Relaxed structures: Sr2Hg4CdIn

In Sr2Hg4CdIn, every In atom was replaced by Al, Sn or Tl. Each began in the structure of Sr2Hg4CdIn, and the atoms and the lattice relaxed within its symmetry.

Sr2Hg4CdAl (R-3m), held on the lattice of Sr2Hg4CdIn, relaxed in PBEsol (GPAW):
{"group": "R-3m", "cell": {"a": 5.222, "c": 25.747}, "sites": [["Al", "3a", 0, 0, 0], ["Cd", "3b", 0, 0, 0.5], ["Hg", "6c", 0, 0, 0.1247], ["Hg", "6c", 0, 0, 0.3739], ["Sr", "6c", 0, 0, 0.25]]}
